Relaxed structures: CoNiGeSi

Films of CoNiGeSi with (110) faces were cut to different thicknesses. Each has the bulk's composition, and bare surfaces. Indices refer to the conventional cell of the ordered crystal (Pmm2). On the tetragonal axes of the simpler crystal in which Si and Ge aren't told apart, (110) is of the type {110}. The in-plane lattice was held at the bulk's, and all atoms relaxed.

The (110) surface of CoNiGeSi (Pmm2), 4.5 Å film, relaxed in PBE (Quantum ESPRESSO):
8
Lattice="4.8162 0 0 0 4.5166 0 0 0 15.2577" pbc="T T F"
Ge 4.038 2.346 6.432
Si 0.781 0.088 6.489
Ni 3.192 0.088 6.47
Co 1.621 2.346 6.695
Co 1.621 0.089 8.563
Ge 4.038 0.088 8.826
Si 0.781 2.347 8.768
Ni 3.192 2.347 8.788

The (110) surface of CoNiGeSi (Pmm2), 6.8 Å film, relaxed in PBE (Quantum ESPRESSO):
12
Lattice="4.8162 0 0 0 4.5166 0 0 0 17.5153" pbc="T T F"
Ge 4.049 2.329 6.378
Si 0.824 0.063 6.537
Ni 3.19 0.068 6.483
Co 1.626 2.318 6.722
Co 1.59 0.118 8.758
Ge 4.004 0.118 8.758
Si 0.731 2.376 8.758
Ni 3.195 2.376 8.758
Co 1.626 2.433 10.793
Si 0.824 0.172 10.978
Ni 3.19 0.167 11.032
Ge 4.049 2.422 11.137

The (110) surface of CoNiGeSi (Pmm2), 9.0 Å film, relaxed in PBE (Quantum ESPRESSO):
16
Lattice="4.8162 0 0 0 4.5166 0 0 0 19.773" pbc="T T F"
Ge 4.043 2.226 6.433
Ni 3.187 4.488 6.423
Si 0.834 4.479 6.513
Co 1.635 2.222 6.759
Co 1.59 4.44 8.738
Ge 4.01 4.475 8.66
Si 0.78 2.219 8.832
Ni 3.185 2.207 8.86
Si 0.78 0.333 10.941
Ni 3.185 0.345 10.912
Co 1.59 2.628 11.035
Ge 4.01 2.594 11.113
Co 1.635 0.33 13.014
Ge 4.043 0.326 13.34
Si 0.834 2.59 13.26
Ni 3.187 2.581 13.35
